Relaxed structures: WMo3S4Se4

In WMo3S4Se4, one Mo atom in 9 (site 1 of 3) was replaced by Cr, Sb or Ta. All runs used one cell of 36 atoms, in which the atoms and the lattice relaxed.

WMo3S4Se4 (P3m1), relaxed in PBE+D3(BJ) (VASP):
{"group": "P3m1", "cell": {"a": 3.212, "c": 24.873}, "sites": [["Mo", "1a", 0, 0, 0.8779], ["Mo", "1c", "2/3", "1/3", 0.1266], ["Mo", "1c", "2/3", "1/3", 0.6183], ["S", "1a", 0, 0, 0.5568], ["S", "1c", "2/3", "1/3", 0.3146], ["S", "1c", "2/3", "1/3", 0.4396], ["S", "1c", "2/3", "1/3", 0.9395], ["Se", "1a", 0, 0, 0.0583], ["Se", "1a", 0, 0, 0.195], ["Se", "1a", 0, 0, 0.6871], ["Se", "1c", "2/3", "1/3", 0.8092], ["W", "1a", 0, 0, 0.3771]]}

Cr substituting for Mo (site 1 of 3) in WMo3S4Se4 (P3m1), 1 in 9, relaxed in PBE+D3(BJ) (VASP) (doubtful):
{"group": "P31m", "cell": {"a": 5.55, "c": 24.848}, "sites": [["Cr", "1a", 0, 0, 0.1266], ["Mo", "1a", 0, 0, 0.6183], ["Mo", "2b", "1/3", "2/3", 0.1266], ["Mo", "2b", "1/3", "2/3", 0.6183], ["Mo", "3c", 0, 0.3335, 0.8785], ["S", "1a", 0, 0, 0.314], ["S", "1a", 0, 0, 0.4392], ["S", "1a", 0, 0, 0.9401], ["S", "2b", "1/3", "2/3", 0.3137], ["S", "2b", "1/3", "2/3", 0.4392], ["S", "2b", "1/3", "2/3", 0.9404], ["S", "3c", 0, 0.3333, 0.5566], ["Se", "1a", 0, 0, 0.8096], ["Se", "2b", "1/3", "2/3", 0.8096], ["Se", "3c", 0, 0.3217, 0.06], ["Se", "3c", 0, 0.3217, 0.1932], ["Se", "3c", 0, 0.3333, 0.6873], ["W", "3c", 0, 0.3335, 0.3765]]}

Sb substituting for Mo (site 1 of 3) in WMo3S4Se4 (P3m1), 1 in 9, spin-polarized, relaxed in PBE+D3(BJ) (VASP):
{"group": "P31m", "cell": {"a": 5.611, "c": 24.925}, "sites": [["Mo", "1a", 0, 0, 0.6185], ["Mo", "2b", "1/3", "2/3", 0.1262], ["Mo", "2b", "1/3", "2/3", 0.6185], ["Mo", "3c", 0, 0.3331, 0.8767], ["S", "1a", 0, 0, 0.3164], ["S", "1a", 0, 0, 0.4406], ["S", "1a", 0, 0, 0.9378], ["S", "2b", "1/3", "2/3", 0.3166], ["S", "2b", "1/3", "2/3", 0.4405], ["S", "2b", "1/3", "2/3", 0.9376], ["S", "3c", 0, 0.3333, 0.5575], ["Sb", "1a", 0, 0, 0.1264], ["Se", "1a", 0, 0, 0.8083], ["Se", "2b", "1/3", "2/3", 0.8084], ["Se", "3c", 0, 0.3333, 0.6868], ["Se", "3c", 0, 0.3633, 0.0546], ["Se", "3c", 0, 0.3634, 0.1979], ["W", "3c", 0, 0.3331, 0.3785]]}

Ta substituting for Mo (site 1 of 3) in WMo3S4Se4 (P3m1), 1 in 9, spin-polarized, relaxed in PBE+D3(BJ) (VASP):
{"group": "P31m", "cell": {"a": 5.584, "c": 24.798}, "sites": [["Mo", "1a", 0, 0, 0.3818], ["Mo", "2b", "1/3", "2/3", 0.3818], ["Mo", "2b", "1/3", "2/3", 0.8736], ["Mo", "3c", 0, 0.3333, 0.1219], ["S", "1a", 0, 0, 0.0603], ["S", "1a", 0, 0, 0.5603], ["S", "1a", 0, 0, 0.6854], ["S", "2b", "1/3", "2/3", 0.0604], ["S", "2b", "1/3", "2/3", 0.5603], ["S", "2b", "1/3", "2/3", 0.6853], ["S", "3c", 0, 0.3333, 0.4433], ["Se", "1a", 0, 0, 0.1907], ["Se", "2b", "1/3", "2/3", 0.1907], ["Se", "3c", 0, "1/3", 0.3129], ["Se", "3c", 0, 0.3387, 0.9428], ["Se", "3c", 0, 0.3388, 0.8043], ["Ta", "1a", 0, 0, 0.8736], ["W", "3c", 0, 0.3333, 0.6228]]}
